Relaxed structures from a DFT study of interstitial As in InSe (R3m)

They can include metastable forms and reference structures, such as a clean host or a free molecule. Learned potentials proposed many of the starting structures, and made any amorphous part.

A periodic cell (AsIn24Se24, charge -2, net moment 1 μB), relaxed in HSE06:
49
Lattice="-8.0384 2.3205 -8.4174 -2.0096 -8.1217 -8.4174 -10.048 1.1602 8.4174" pbc="T T T"
In -10.116 -5.738 -14.109
Se -10.028 -3.521 -12.669
Se -6.131 -5.958 -10.134
Se -10.012 -5.781 -9.744
Se -12.03 -2.303 -9.693
Se -7.943 -2.385 -9.582
In -11.977 -4.655 -8.461
In -16.107 -4.632 -8.46
In -7.793 -4.771 -8.379
In -9.977 -1.188 -8.424
As -5.187 -3.994 -7.024
In -16.177 -4.638 -5.682
In -12.06 -4.626 -5.69
In -14.094 -1.158 -5.657
In -5.913 -1.214 -5.721
In -8.068 -4.781 -5.608
In -10.024 -1.162 -5.65
In -4.214 -4.577 -4.78
Se -14.108 -5.763 -4.499
Se -7.977 -2.352 -4.504
Se -14.099 1.206 -4.519
Se -10.099 1.193 -4.46
Se -6.141 1.19 -4.466
Se -16.12 -2.314 -4.431
Se -12.065 -2.309 -4.421
Se -10.188 -5.827 -4.309
Se -6.32 -5.975 -3.963
Se -4.039 -2.023 -4.003
Se -14.011 -0.964 -1.685
Se -11.955 -4.677 -1.455
Se -10.066 -1.127 -1.28
Se -16.085 2.377 -1.34
Se -8.062 -4.599 -1.248
Se -1.976 -1.168 -1.23
Se -6.063 -1.148 -1.205
Se -12.04 2.299 -1.183
In -14.115 -3.448 -0.749
In -15.912 -0.012 -0.065
In -4.001 0.111 -0.08
In -12.029 -6.918 -0.048
In -6.025 -3.482 -0.012
In -10.101 -3.438 -0.02
In -12.162 -0.09 -0.023
In -8.081 0.077 -0.025
In -4.034 0.167 2.735
In -10.14 -3.467 2.779
In -12.18 -0.062 2.796
In -8.131 0.052 2.754
Se -10.1 -1.158 4.031

A periodic cell (AsIn24Se24, charge +1), relaxed in DD-RSH-CAM:
49
Lattice="-8.0384 2.3205 -8.4174 -2.0096 -8.1217 -8.4174 -10.048 1.1602 8.4174" pbc="T T T"
In -10.022 -5.785 -14.093
Se -10.092 -3.458 -12.867
Se -6.16 -5.84 -9.815
Se -8.087 -2.378 -9.812
Se -10.107 -5.808 -9.723
Se -12.114 -2.361 -9.742
In -10.068 -1.231 -8.557
In -8.097 -4.652 -8.472
In -16.053 -4.666 -8.403
In -12.104 -4.675 -8.433
In -4.055 -4.845 -5.888
In -6.255 -1.163 -5.766
In -10.062 -1.064 -5.755
In -8.068 -4.62 -5.672
In -14.123 -1.139 -5.66
In -16.041 -4.716 -5.613
In -12.022 -4.5 -5.628
Se -4.087 -2.412 -4.819
Se -6.038 -5.8 -4.461
Se -10.062 -5.78 -4.395
Se -16.15 -2.293 -4.446
Se -8.169 -2.315 -4.401
Se -12.017 -2.158 -4.437
Se -6.049 1.102 -4.432
Se -14.022 1.187 -4.421
Se -10.033 1.21 -4.448
Se -13.974 -5.143 -3.966
Se -14.192 -1.284 -1.501
Se -6.082 -1.195 -1.355
Se -2.015 -1.134 -1.367
Se -11.97 -4.672 -1.343
Se -8.044 -4.679 -1.283
Se -10.045 -1.202 -1.334
Se -16.023 2.302 -1.298
Se -12.073 2.258 -1.277
In -12.173 -0.179 -0.273
In -14.108 -3.594 -0.249
In -11.985 -6.964 -0.062
In -16.11 -0.065 -0.138
In -8.063 -0.002 -0.063
In -4.117 0.008 -0.105
In -10.022 -3.49 -0.027
In -6.053 -3.49 -0.036
As -13.072 0.394 2.127
In -7.973 0.045 2.738
In -4.014 -0.002 2.704
In -10.102 -3.421 2.752
Se -9.678 -1.272 4.277
In -11.612 0.411 4.28

A periodic cell (AsIn24Se24, net moment 1 μB), relaxed in DD-RSH-CAM:
49
Lattice="-8.0384 2.3205 -8.4174 -2.0096 -8.1217 -8.4174 -10.048 1.1602 8.4174" pbc="T T T"
In -10.095 -5.762 -14.08
Se -9.923 -3.548 -12.63
Se -6.191 -5.94 -10.018
Se -10.09 -5.815 -9.761
Se -12.055 -2.303 -9.705
Se -7.995 -2.355 -9.628
In -12.055 -4.657 -8.474
In -8.008 -4.741 -8.473
In -16.103 -4.62 -8.48
In -10.019 -1.162 -8.439
As -5.122 -4.004 -6.931
In -7.995 -4.723 -5.664
In -16.12 -4.619 -5.691
In -12.051 -4.614 -5.688
In -10.044 -1.16 -5.652
In -5.941 -1.19 -5.674
In -14.077 -1.143 -5.671
In -4.082 -4.584 -4.665
Se -14.075 -5.76 -4.465
Se -7.998 -2.35 -4.492
Se -14.098 1.187 -4.461
Se -6.078 1.188 -4.459
Se -10.097 -5.783 -4.391
Se -16.099 -2.296 -4.437
Se -12.068 -2.306 -4.412
Se -10.07 1.17 -4.415
Se -6.258 -5.966 -4.059
Se -4.008 -2.016 -4.032
Se -14.034 -0.971 -1.613
Se -11.977 -4.685 -1.44
Se -8.076 -4.605 -1.294
Se -10.093 -1.153 -1.292
Se -2.003 -1.157 -1.262
Se -6.07 -1.146 -1.254
Se -12.073 2.3 -1.258
Se -16.112 2.356 -1.296
In -14.131 -3.451 -0.754
In -15.979 -0.012 -0.066
In -4.027 0.046 -0.059
In -12.073 -6.928 -0.031
In -10.093 -3.458 -0.036
In -6.06 -3.471 -0.04
In -12.131 -0.043 -0.034
In -8.096 0.025 -0.034
In -10.101 -3.446 2.768
In -12.128 -0.022 2.792
In -8.093 0.041 2.757
In -4.03 0.064 2.762
Se -10.081 -1.143 4.032

A periodic cell (AsIn24Se24, charge -1), relaxed in DD-RSH-CAM:
49
Lattice="-8.0384 2.3205 -8.4174 -2.0096 -8.1217 -8.4174 -10.048 1.1602 8.4174" pbc="T T T"
In -10.058 -5.818 -14.09
Se -9.99 -3.454 -12.919
Se -10.242 -5.91 -10.07
Se -5.895 -5.898 -10.015
Se -8.032 -2.33 -9.766
Se -12.015 -2.355 -9.632
In -8.108 -4.826 -9.024
In -16.084 -4.691 -8.454
In -11.957 -4.732 -8.456
In -8.05 2.258 -8.467
In -4.186 -4.728 -8.389
In -9.998 -1.196 -8.418
In -6.051 -1.243 -8.396
As -7.871 -5.813 -6.723
In -16.063 -4.603 -5.674
In -14.061 -1.079 -5.69
In -11.942 -4.673 -5.639
In -4.136 -4.678 -5.568
In -10.009 -1.15 -5.63
In -6.007 -1.19 -5.594
Se -14.052 -5.808 -4.501
In -8.036 -4.685 -4.45
Se -12.067 -2.308 -4.464
Se -14.043 1.279 -4.549
Se -16.049 -2.28 -4.443
Se -3.982 -2.323 -4.364
Se -10.063 1.17 -4.447
Se -5.997 1.183 -4.423
Se -8.019 -2.095 -4.145
Se -10.36 -5.883 -3.927
Se -5.711 -5.944 -3.899
Se -1.939 -1.269 -1.369
Se -10.177 -1.241 -1.421
Se -8.027 -4.659 -1.295
Se -6.003 -1.126 -1.28
Se -16.065 2.233 -1.26
Se -12.145 -4.661 -1.217
Se -14.118 -1.24 -1.246
Se -12.047 2.255 -1.205
In -8.178 -0.022 -0.169
In -10.1 -3.488 -0.063
In -5.999 -3.447 -0.055
In -3.909 0.02 -0.095
In -12.091 -0.102 -0.005
In -7.804 0.437 2.562
In -9.995 -3.379 2.723
In -4.006 0.232 2.686
In -11.979 -0.066 2.78
Se -9.881 -1.079 3.917

A periodic cell (AsIn24Se24, charge -3), relaxed in DD-RSH-CAM:
49
Lattice="-8.0384 2.3205 -8.4174 -2.0096 -8.1217 -8.4174 -10.048 1.1602 8.4174" pbc="T T T"
In -10.026 -5.68 -13.941
Se -10.076 -3.358 -12.804
Se -8.142 -2.417 -9.938
Se -12.136 -2.463 -9.788
Se -10.039 -5.84 -9.674
Se -5.972 -5.786 -9.651
In -8.011 -4.588 -8.454
In -10.091 -1.273 -8.522
In -14.047 -1.217 -8.489
In -16.147 -4.803 -8.361
In -12.099 -4.729 -8.446
In -7.946 2.207 -8.307
As -4.992 -1.731 -6.714
In -7.015 -0.579 -5.777
In -12.017 -4.639 -5.668
In -7.997 -4.447 -5.659
In -4.033 -4.263 -5.687
In -14.008 -1.164 -5.696
In -9.859 -1.039 -5.735
In -16.143 -4.783 -5.564
Se -9.981 -5.821 -4.496
Se -5.975 -5.694 -4.53
Se -16.011 -2.337 -4.467
Se -11.969 -2.285 -4.531
Se -14.005 -5.798 -4.389
Se -13.987 1.172 -4.449
Se -10.109 1.261 -4.382
Se -8.251 -2.444 -4.077
Se -6.067 1.371 -4.096
Se -3.544 -2.474 -3.878
Se -13.753 -1.375 -1.642
Se -5.968 -1.216 -1.357
Se -16.081 2.327 -1.41
Se -11.938 -4.811 -1.336
Se -10.015 -1.217 -1.263
Se -8.019 -4.775 -1.222
Se -1.914 -1.176 -1.22
Se -12.117 2.166 -1.18
In -15.948 -0.207 -0.622
In -7.988 -0.077 -0.081
In -3.984 -0.03 -0.076
In -10.036 -3.554 -0.039
In -13.879 -3.522 -0.049
In -12.136 -0.172 0.105
In -7.955 -0.015 2.697
In -3.99 0.087 2.706
In -10.045 -3.501 2.772
In -12.04 -0.101 2.917
Se -9.833 -1.204 4.028

A periodic cell (AsIn24Se24, charge -2, net moment 1 μB), relaxed in DD-RSH-CAM:
49
Lattice="-8.0384 2.3205 -8.4174 -2.0096 -8.1217 -8.4174 -10.048 1.1602 8.4174" pbc="T T T"
In -10.117 -5.74 -14.101
Se -10.031 -3.518 -12.666
Se -6.129 -5.955 -10.143
Se -10.012 -5.78 -9.757
Se -12.031 -2.302 -9.701
Se -7.942 -2.387 -9.588
In -11.976 -4.656 -8.47
In -16.106 -4.634 -8.468
In -7.795 -4.776 -8.386
In -9.977 -1.188 -8.431
As -5.188 -3.995 -7.022
In -16.178 -4.638 -5.673
In -12.058 -4.626 -5.683
In -5.915 -1.216 -5.714
In -8.065 -4.777 -5.6
In -14.094 -1.158 -5.649
In -10.022 -1.161 -5.641
In -4.22 -4.574 -4.764
Se -14.106 -5.76 -4.492
Se -7.978 -2.349 -4.491
Se -14.098 1.209 -4.515
Se -6.142 1.187 -4.459
Se -16.116 -2.316 -4.418
Se -12.064 -2.308 -4.415
Se -10.098 1.192 -4.448
Se -10.185 -5.825 -4.301
Se -6.322 -5.977 -3.953
Se -4.038 -2.021 -3.998
Se -14.013 -0.964 -1.697
Se -11.957 -4.679 -1.464
Se -8.066 -4.598 -1.253
Se -10.063 -1.123 -1.292
Se -16.085 2.373 -1.348
Se -6.065 -1.151 -1.218
Se -1.978 -1.167 -1.236
Se -12.038 2.297 -1.191
In -14.116 -3.445 -0.759
In -12.028 -6.92 -0.056
In -15.91 -0.015 -0.071
In -4.006 0.112 -0.09
In -6.027 -3.482 -0.019
In -10.106 -3.433 -0.029
In -12.162 -0.094 -0.032
In -8.078 0.079 -0.034
In -4.03 0.168 2.742
In -10.135 -3.469 2.787
In -12.174 -0.059 2.804
In -8.133 0.053 2.761
Se -10.099 -1.162 4.043

A periodic cell (AsIn24Se24, net moment 1 μB), relaxed in HSE06:
49
Lattice="-8.0384 2.3205 -8.4174 -2.0096 -8.1217 -8.4174 -10.048 1.1602 8.4174" pbc="T T T"
In -10.044 -5.8 -14.078
Se -10.07 -3.47 -12.843
Se -14.035 -5.612 -10.02
Se -8.082 -2.335 -9.751
Se -10.093 -5.793 -9.7
Se -6.069 -5.787 -9.66
Se -12.073 -2.341 -9.667
In -15.98 -4.65 -8.474
In -10.047 -1.175 -8.465
In -12.132 -4.684 -8.443
In -20.067 -4.643 -8.431
In -8.096 -4.617 -8.442
In -15.989 -4.668 -5.682
In -8.092 -4.601 -5.669
In -4.031 -4.575 -5.663
In -5.987 -1.243 -5.673
In -14.109 -1.137 -5.699
In -10.042 -1.135 -5.696
In -12.13 -4.662 -5.635
Se -6.059 -5.775 -4.469
Se -16.124 -2.29 -4.466
Se -12.067 -2.28 -4.473
Se -5.988 1.131 -4.501
Se -10.082 -5.783 -4.396
Se -8.089 -2.304 -4.4
Se -14.091 1.186 -4.445
Se -10.059 1.174 -4.422
Se -4.247 -2.483 -4.068
Se -14.057 -5.5 -4.042
Se -14.23 -1.299 -1.592
Se -9.965 -1.206 -1.433
Se -12.052 -4.639 -1.254
Se -8.074 -4.602 -1.286
Se -6.067 -1.124 -1.286
Se -2.007 -1.143 -1.279
Se -16.033 2.286 -1.202
In -12.117 0.027 -0.743
In -6.054 -3.459 -0.054
In -14.075 -3.433 -0.05
In -10.065 -3.448 -0.022
In -16.047 -0.101 -0.048
In -8.083 0.023 -0.028
In -4.05 0.009 -0.032
As -13.162 0.637 1.484
In -10.094 -3.442 2.747
In -4.03 0.016 2.738
In -8.092 0.035 2.76
In -12.116 0.054 3.736
Se -9.92 -1.23 4.199

A periodic cell (AsIn24Se24, net moment 1 μB), relaxed in DD-RSH-CAM:
49
Lattice="-8.0384 2.3205 -8.4174 -2.0096 -8.1217 -8.4174 -10.048 1.1602 8.4174" pbc="T T T"
In -10.044 -5.8 -14.069
Se -10.07 -3.47 -12.832
Se -14.034 -5.612 -10.03
Se -8.08 -2.335 -9.76
Se -10.093 -5.794 -9.711
Se -6.07 -5.787 -9.67
Se -12.073 -2.341 -9.676
In -15.979 -4.653 -8.483
In -12.131 -4.684 -8.452
In -8.097 -4.616 -8.451
In -10.046 -1.176 -8.474
In -15.989 -4.671 -5.674
In -8.093 -4.6 -5.66
In -4.03 -4.576 -5.655
In -5.986 -1.242 -5.665
In -14.11 -1.138 -5.691
In -10.041 -1.134 -5.688
In -12.127 -4.662 -5.626
Se -6.059 -5.775 -4.461
Se -16.125 -2.293 -4.459
Se -12.066 -2.279 -4.464
Se -5.988 1.131 -4.491
Se -10.081 -5.783 -4.385
Se -8.087 -2.303 -4.391
Se -14.09 1.185 -4.436
Se -10.058 1.174 -4.412
Se -4.249 -2.485 -4.059
Se -14.056 -5.497 -4.032
Se -14.23 -1.299 -1.601
Se -9.968 -1.205 -1.439
Se -12.051 -4.638 -1.263
Se -8.073 -4.605 -1.295
Se -6.067 -1.125 -1.296
Se -2.007 -1.143 -1.286
Se -16.033 2.286 -1.212
In -12.122 0.03 -0.754
In -6.054 -3.459 -0.063
In -14.075 -3.435 -0.06
In -16.045 -0.1 -0.057
In -12.028 -6.963 -0.021
In -10.064 -3.448 -0.031
In -8.083 0.023 -0.036
In -4.051 0.009 -0.04
As -13.161 0.637 1.486
In -4.029 0.016 2.747
In -10.095 -3.442 2.755
In -8.091 0.036 2.768
In -12.121 0.056 3.753
Se -9.922 -1.228 4.205

A periodic cell (AsIn24Se24, atomic moments summing to 0.5 μB), relaxed in r2SCAN+rVV10:
49
Lattice="-8.0384 2.3205 -8.4174 -2.0096 -8.1217 -8.4174 -10.048 1.1602 8.4174" pbc="T T T"
In -10.044 -5.803 -14.075
Se -10.072 -3.474 -12.821
Se -14.033 -5.609 -10.038
Se -8.083 -2.338 -9.771
Se -10.091 -5.794 -9.724
Se -6.074 -5.786 -9.679
Se -12.072 -2.343 -9.68
In -15.978 -4.646 -8.479
In -10.044 -1.178 -8.466
In -12.129 -4.689 -8.444
In -20.063 -4.641 -8.432
In -8.1 -4.617 -8.444
In -15.99 -4.673 -5.684
In -8.096 -4.6 -5.667
In -4.029 -4.576 -5.663
In -5.989 -1.245 -5.671
In -14.112 -1.139 -5.697
In -10.042 -1.133 -5.695
In -12.128 -4.667 -5.631
Se -6.06 -5.772 -4.454
Se -16.134 -2.294 -4.459
Se -12.065 -2.281 -4.457
Se -5.988 1.129 -4.479
Se -10.08 -5.785 -4.371
Se -8.091 -2.303 -4.382
Se -14.092 1.185 -4.429
Se -10.06 1.174 -4.403
Se -14.059 -5.493 -4.023
Se -4.253 -2.488 -4.049
Se -14.228 -1.297 -1.602
Se -9.962 -1.209 -1.456
Se -12.046 -4.636 -1.27
Se -8.07 -4.6 -1.31
Se -6.068 -1.12 -1.303
Se -2.005 -1.143 -1.289
Se -16.03 2.289 -1.222
In -12.111 0.029 -0.744
In -6.053 -3.456 -0.057
In -14.074 -3.437 -0.054
In -10.058 -3.446 -0.025
In -16.051 -0.099 -0.049
In -8.087 0.025 -0.031
In -4.051 0.011 -0.033
As -13.162 0.64 1.485
In -10.103 -3.439 2.747
In -4.03 0.018 2.74
In -8.094 0.037 2.761
In -12.116 0.054 3.745
Se -9.914 -1.231 4.219
